Relaxed structures: Ni2CuSn4

Films of Ni2CuSn4 with (10-11) faces were cut to different thicknesses. Each has the bulk's composition, and bare surfaces. Indices refer to the conventional cell of the ordered crystal (R-3m). The in-plane lattice was held at the bulk's, and all atoms relaxed.

Ni2CuSn4 (R-3m), relaxed in LDA (SIESTA):
{"group": "R-3m", "cell": {"a": 4.137, "c": 25.536}, "sites": [["Cu", "3a", 0, 0, 0], ["Ni", "6c", 0, 0, 0.0957], ["Sn", "6c", 0, 0, 0.2018], ["Sn", "6c", 0, 0, 0.3831]]}

The (10-11) surface of Ni2CuSn4 (R-3m), 3.6 Å film, relaxed in r2SCAN (our DFT code):
7
Lattice="4.1774 0 0 -2.0887 8.7163 0 0 0 15.7333" pbc="T T F"
Sn 0 3.19 6.993
Sn 2.089 6.926 7.028
Ni 0 5.657 7.624
Cu 0 8.215 7.867
Ni 2.089 2.057 8.109
Sn 0 0.788 8.705
Sn 2.089 4.525 8.74

The (10-11) surface of Ni2CuSn4 (R-3m), 3.6 Å film, relaxed in PBEsol (our DFT code):
7
Lattice="4.1577 0 0 -2.0789 8.6715 0 0 0 15.7333" pbc="T T F"
Sn 0 3.188 6.976
Sn 2.079 6.888 7.036
Ni 0 5.63 7.659
Cu 0 8.173 7.867
Ni 2.079 2.044 8.074
Sn 0 0.787 8.697
Sn 2.079 4.487 8.757

The (10-11) surface of Ni2CuSn4 (R-3m), 3.6 Å film, relaxed in LDA (SIESTA):
7
Lattice="4.1366 0 0 -2.0683 8.5961 0 0 0 15.7333" pbc="T T F"
Sn 0 3.138 6.984
Sn 2.068 6.837 6.978
Ni 0 5.593 7.636
Cu 0 8.102 7.867
Ni 2.068 2.015 8.097
Sn 2.068 4.469 8.749
Sn 0 0.771 8.755

The (10-11) surface of Ni2CuSn4 (R-3m), 7.1 Å film, relaxed in r2SCAN (our DFT code):
14
Lattice="4.1774 0 0 -2.0887 8.7163 0 0 0 19.2994" pbc="T T F"
Sn 0 3.202 6.921
Sn 2.089 7.112 6.907
Ni 0 5.822 7.735
Cu 0 8.248 8.117
Ni 2.089 2.089 8.174
Sn 2.089 4.602 8.543
Sn 0 0.837 8.997
Sn 0 6.376 10.303
Sn 2.089 2.611 10.757
Ni 2.089 5.124 11.125
Cu 2.089 7.682 11.183
Ni 0 1.391 11.564
Sn 2.089 0.101 12.392
Sn 0 4.011 12.378

The (10-11) surface of Ni2CuSn4 (R-3m), 7.1 Å film, relaxed in PBEsol (our DFT code):
14
Lattice="4.1577 0 0 -2.0789 8.6715 0 0 0 19.2994" pbc="T T F"
Sn 0 3.162 6.943
Sn 2.079 7.081 6.908
Ni 0 5.778 7.713
Cu 0 8.201 8.114
Ni 2.079 2.062 8.174
Sn 2.079 4.576 8.553
Sn 0 0.811 9.035
Sn 0 6.365 10.264
Sn 2.079 2.6 10.746
Ni 2.079 5.114 11.126
Cu 2.079 7.646 11.186
Ni 0 1.398 11.587
Sn 2.079 0.095 12.392
Sn 0 4.014 12.356

The (10-11) surface of Ni2CuSn4 (R-3m), 7.1 Å film, relaxed in LDA (SIESTA):
14
Lattice="4.1366 0 0 -2.0683 8.5961 0 0 0 19.2994" pbc="T T F"
Sn 0 3.134 6.941
Sn 2.068 7.034 6.887
Ni 0 5.743 7.712
Cu 0 8.132 8.13
Ni 2.068 2.036 8.17
Sn 2.068 4.544 8.557
Sn 0 0.81 9.049
Sn 0 6.303 10.25
Sn 2.068 2.57 10.743
Ni 2.068 5.078 11.13
Cu 2.068 7.577 11.17
Ni 0 1.371 11.587
Sn 2.068 0.08 12.413
Sn 0 3.979 12.358

The (10-11) surface of Ni2CuSn4 (R-3m), 10.7 Å film, relaxed in LDA (SIESTA):
21
Lattice="4.1366 0 0 -2.0683 8.5961 0 0 0 22.8655" pbc="T T F"
Sn 2.068 6.972 6.753
Sn 0 3.064 6.994
Ni 0 5.715 7.632
Cu 0 8.139 7.991
Ni 2.068 1.991 8.22
Sn 2.068 4.561 8.588
Sn 0 0.68 9.146
Sn 0 6.483 10.1
Sn 2.068 2.517 10.7
Ni 2.068 5.18 11.153
Cu 2.068 7.608 11.433
Ni 0 1.44 11.712
Sn 0 4.103 12.165
Sn 2.068 0.137 12.766
Sn 2.068 5.94 13.72
Sn 0 2.059 14.277
Ni 0 4.629 14.646
Cu 0 7.077 14.874
Ni 2.068 0.905 15.233
Sn 2.068 3.555 15.872
Sn 2.068 8.244 16.112
